Relaxed structures: Cu2SiS3

In Cu2SiS3, every S atom was replaced by O, Se or Te. Each began in the structure of Cu2SiS3, and the atoms and the lattice relaxed within its symmetry.

Cu2SiS3 (Imm2), relaxed in LDA (VASP):
{"group": "Imm2", "cell": {"a": 3.609, "b": 10.767, "c": 5.159}, "sites": [["Cu", "4d", 0, 0.3368, 0], ["S", "2b", 0, 0.5, 0.2719], ["S", "4d", 0, 0.1654, 0.2476], ["Si", "2a", 0, 0, 0.0329]]}

Cu2SiS3 (Imm2), relaxed in HISS (our DFT code):
{"group": "Imm2", "cell": {"a": 3.6, "b": 10.973, "c": 5.363}, "sites": [["Cu", "4d", 0, 0.3365, 0.003], ["S", "2b", 0, 0.5, 0.2844], ["S", "4d", 0, 0.1602, 0.238], ["Si", "2a", 0, 0, 0.0337]]}

Cu2SiS3 (Imm2), relaxed in optB88-vdW (CP2K):
{"group": "Imm2", "cell": {"a": 3.695, "b": 11.026, "c": 5.334}, "sites": [["Cu", "4d", 0, 0.3366, 0.9997], ["S", "2b", 0, 0.5, 0.279], ["S", "4d", 0, 0.1627, 0.2439], ["Si", "2a", 0, 0, 0.0339]]}

Cu2SiO3 (Imm2), unstable to distortion according to a learned potential, relaxed in PBEsol (our DFT code):
{"group": "Imm2", "cell": {"a": 2.837, "b": 8.758, "c": 5.119}, "sites": [["Cu", "4d", 0, 0.3574, 0.0001], ["O", "2b", 0, 0.5, 0.3536], ["O", "4d", 0, 0.1587, 0.2028], ["Si", "2a", 0, 0, 0.0406]]}

Cu2SiSe3 (Imm2), relaxed in PBEsol (our DFT code):
{"group": "Imm2", "cell": {"a": 3.891, "b": 11.469, "c": 5.461}, "sites": [["Cu", "4d", 0, 0.3357, 0.0027], ["Se", "2b", 0, 0.5, 0.7329], ["Se", "4d", 0, 0.1674, 0.7463], ["Si", "2a", 0, 0, 0.969]]}

Cu2SiSe3 (Imm2), relaxed in LDA (VASP):
{"group": "Imm2", "cell": {"a": 3.861, "b": 11.392, "c": 5.415}, "sites": [["Cu", "4d", 0, 0.3353, 0.0022], ["Se", "2b", 0, 0.5, 0.7354], ["Se", "4d", 0, 0.1679, 0.7454], ["Si", "2a", 0, 0, 0.9693]]}

Cu2SiSe3 (Imm2), relaxed in HISS (our DFT code):
{"group": "Imm2", "cell": {"a": 3.828, "b": 11.586, "c": 5.631}, "sites": [["Cu", "4d", 0, 0.336, 0.9993], ["Se", "2b", 0, 0.5, 0.7223], ["Se", "4d", 0, 0.1629, 0.7566], ["Si", "2a", 0, 0, 0.9658]]}

Cu2SiSe3 (Imm2), relaxed in HSE06 (our DFT code):
{"group": "Imm2", "cell": {"a": 3.858, "b": 11.619, "c": 5.632}, "sites": [["Cu", "4d", 0, 0.3363, 0.9996], ["Se", "2b", 0, 0.5, 0.276], ["Se", "4d", 0, 0.1639, 0.245], ["Si", "2a", 0, 0, 0.0348]]}

Cu2SiSe3 (Imm2), relaxed in optB88-vdW (CP2K):
{"group": "Imm2", "cell": {"a": 3.988, "b": 11.707, "c": 5.608}, "sites": [["Cu", "4d", 0, 0.3349, 0.0034], ["Se", "2b", 0, 0.5, 0.7291], ["Se", "4d", 0, 0.1656, 0.7474], ["Si", "2a", 0, 0, 0.9693]]}

Cu2SiTe3 (Imm2), relaxed in HISS (our DFT code):
{"group": "Imm2", "cell": {"a": 4.174, "b": 12.521, "c": 5.98}, "sites": [["Cu", "4d", 0, 0.3343, 0.0004], ["Si", "2a", 0, 0, 0.03], ["Te", "2b", 0, 0.5, 0.2633], ["Te", "4d", 0, 0.1666, 0.253]]}

Cu2SiSe3 (Imm2), held on the lattice of Cu2SiS3, relaxed in r2SCAN (our DFT code):
{"group": "Imm2", "cell": {"a": 3.634, "b": 10.918, "c": 5.274}, "sites": [["Cu", "4d", 0, 0.3397, 0.9997], ["Se", "2b", 0, 0.5, 0.2693], ["Se", "4d", 0, 0.1699, 0.2485], ["Si", "2a", 0, 0, 0.0343]]}

Cu2SiSe3 (Imm2), held on the lattice of Cu2SiS3, relaxed in PBEsol (our DFT code):
{"group": "Imm2", "cell": {"a": 3.635, "b": 10.839, "c": 5.202}, "sites": [["Cu", "4d", 0, 0.3427, 0.9952], ["Se", "2b", 0, 0.5, 0.2726], ["Se", "4d", 0, 0.1734, 0.2493], ["Si", "2a", 0, 0, 0.0384]]}

Cu2SiSe3 (Imm2), held on the lattice of Cu2SiS3, relaxed in HISS (our DFT code):
{"group": "Imm2", "cell": {"a": 3.599, "b": 10.973, "c": 5.364}, "sites": [["Cu", "4d", 0, 0.339, 0.9965], ["Se", "2b", 0, 0.5, 0.7285], ["Se", "4d", 0, 0.1672, 0.7557], ["Si", "2a", 0, 0, 0.967]]}

Cu2SiSe3 (Imm2), held on the lattice of Cu2SiS3, relaxed in HSE06 (our DFT code):
{"group": "Imm2", "cell": {"a": 3.622, "b": 10.996, "c": 5.365}, "sites": [["Cu", "4d", 0, 0.34, 0.0016], ["Se", "2b", 0, 0.5, 0.2719], ["Se", "4d", 0, 0.1686, 0.2451], ["Si", "2a", 0, 0, 0.0349]]}
